Relaxed structures: Bi

In pure Bi, every Bi atom was replaced by In, Sn or Sb. Each began in the structure of Bi, and the atoms and the lattice relaxed within its symmetry.

In (R-3m), relaxed in PBEsol (VASP):
{"group": "R-3m", "cell": {"a": 3.57, "c": 7.101}, "sites": [["In", "3b", 0, 0, 0.5]]}
